Relaxed structures: NbN

The crystal structure of NbN was changed from wurtzite to rocksalt, WC type or zinc blende. The composition was held, and the atoms and the lattice relaxed within each structure's symmetry.

NbN (P63mc), unstable to distortion according to a learned potential, relaxed in AM05 (VASP):
{"group": "P6_3mc", "cell": {"a": 3.168, "c": 6.012}, "sites": [["N", "2b", "1/3", "2/3", 0.3575], ["Nb", "2b", "1/3", "2/3", 0.0275]]}

NbN (P63mc), unstable to distortion according to a learned potential, relaxed in revTPSS (VASP):
{"group": "P6_3mc", "cell": {"a": 3.172, "c": 6.1}, "sites": [["N", "2b", "1/3", "2/3", 0.3553], ["Nb", "2b", "1/3", "2/3", 0.0297]]}

NbN (P63mc), unstable to distortion according to a learned potential, relaxed in revPBE (SIESTA):
{"group": "P6_3mc", "cell": {"a": 3.2, "c": 6.045}, "sites": [["N", "2b", "1/3", "2/3", 0.3574], ["Nb", "2b", "1/3", "2/3", 0.0276]]}

NbN (Fm-3m), unstable to distortion according to a learned potential, relaxed in AM05 (VASP):
{"group": "Fm-3m", "cell": {"a": 4.405}, "sites": [["N", "4a", 0, 0, 0], ["Nb", "4b", 0, 0, 0.5]]}

NbN (Fm-3m), unstable to distortion according to a learned potential, relaxed in revTPSS (VASP):
{"group": "Fm-3m", "cell": {"a": 4.443}, "sites": [["N", "4a", 0, 0, 0], ["Nb", "4b", 0, 0, 0.5]]}

NbN (Fm-3m), unstable to distortion according to a learned potential, relaxed in revPBE (SIESTA):
{"group": "Fm-3m", "cell": {"a": 4.443}, "sites": [["N", "4a", 0, 0, 0], ["Nb", "4b", 0, 0, 0.5]]}

NbN (P-6m2), relaxed in revTPSS (VASP):
{"group": "P-6m2", "cell": {"a": 2.965, "c": 2.9}, "sites": [["N", "1a", 0, 0, 0], ["Nb", "1d", "1/3", "2/3", 0.5]]}

NbN (F-43m), relaxed in AM05 (VASP):
{"group": "F-43m", "cell": {"a": 4.745}, "sites": [["N", "4d", 0.25, 0.25, 0.75], ["Nb", "4a", 0, 0, 0]]}

NbN (F-43m), relaxed in revTPSS (VASP):
{"group": "F-43m", "cell": {"a": 4.778}, "sites": [["N", "4d", 0.25, 0.25, 0.75], ["Nb", "4a", 0, 0, 0]]}

NbN (F-43m), relaxed in revPBE (SIESTA):
{"group": "F-43m", "cell": {"a": 4.786}, "sites": [["N", "4d", 0.25, 0.25, 0.75], ["Nb", "4a", 0, 0, 0]]}
